Crystal record: MnNi3Te2Se2 (Cmm2)

This crystal was built from MnNi3Se4 (P-43m) by replacing 50% of the Se by Te in an ordered pattern.

How was it computed?
Structure relaxed by PBEsol in our DFT code. Also run on that structure: the hybrid HSE06 (our DFT code). Relaxed separately: the machine-learned potential MACE-MPA-0.

Computing times, on virtual CPUs of a shared AMD EPYC server
Method | k-points | One run
PBEsol (our DFT code) | 8×8×8 | 2.2 min on 1 CPU
MS1 (VASP) | 8×8×8 | not given
r2SCAN (VASP) | 8×8×8 | not given
HSE06 (our DFT code) | 7×7×7 | 1.9 min on 8 CPUs
HSE06 (VASP) | 6×6×6 | not given
MACE-MPA-0 | n/a | under 1 s on 1 CPU
One run is the wall time to compute the 8-atom cell from scratch, at fixed geometry with those k-points, plus any analysis of its bands, orbitals and charges, which differs between methods. HSE06 (VASP) takes its exact exchange from every second k-point along each axis.

The properties listed below are for a state with no moment on Mn or Ni. The formation energy's elemental references include antiferromagnetic fcc Mn. HSE06 tends to make a metal's bands too wide and its moments too large, so a GGA is often nearer to measurement. The density of states is a broadened average over interpolated bands, and can be 20% or more from the value at the Fermi level itself.

Where are the atoms?
The crystal is orthorhombic (Cmm2). Its primitive cell in JSON:
{"lattice_angstrom": [[5.421, 0.0, 0.0], [0.0, 5.4216, -0.0215], [0.0, -0.0215, 5.4216]], "species": ["Mn", "Ni", "Ni", "Ni", "Te", "Te", "Se", "Se"], "fractional": [[0.5039, 0.5, 0.5], [0.9895, 0.5, 0.5], [0.517, 0.0, 0.5], [0.517, 0.5, 0.0], [0.2395, 0.2346, 0.2346], [0.2395, 0.7654, 0.7654], [0.7468, 0.7421, 0.2579], [0.7468, 0.2579, 0.7421]]}

What does the calculation predict?
Method | Formation energy (eV/atom) | Volume per atom (Å³) | Bulk modulus (GPa) | Density of states within 0.4 eV of E_F (states/eV per atom)
PBEsol | −0.256 | 19.92 | n/a | 0.67
HSE06 | n/a | n/a | n/a | 0.42
MACE-MPA-0 | −0.262 | 21.08 | 44 | n/a

It has no band gap in PBEsol. It has none in HSE06 either.

What is known of its stability?
At 0 K, MACE-MPA-0 finds no imaginary vibration in a supercell of 64 atoms. Its PBEsol energy of mixing from MnNi3Se4 and MnNi3Te4 in the P-43m structure is −7 meV/atom.